Relaxed structures: CuBiO2

Hydrostatic pressure was applied to CuBiO2. The atoms and the lattice relaxed at each pressure.

CuBiO2 (P4mm), at 2 GPa, relaxed in PBEsol (VASP):
{"group": "P4mm", "cell": {"a": 4.006, "c": 3.38}, "sites": [["Bi", "1b", 0.5, 0.5, 0.7196], ["Cu", "1a", 0, 0, 0.1553], ["O", "2c", 0, 0.5, 0.0625]]}

CuBiO2 (P4mm), at 4 GPa, relaxed in PBEsol (VASP):
{"group": "P4mm", "cell": {"a": 3.993, "c": 3.321}, "sites": [["Bi", "1b", 0.5, 0.5, 0.7114], ["Cu", "1a", 0, 0, 0.1588], ["O", "2c", 0, 0.5, 0.0649]]}

CuBiO2 (P4mm), at 8 GPa, relaxed in PBEsol (VASP):
{"group": "P4mm", "cell": {"a": 3.968, "c": 3.237}, "sites": [["Bi", "1b", 0.5, 0.5, 0.6981], ["Cu", "1a", 0, 0, 0.1653], ["O", "2c", 0, 0.5, 0.0683]]}
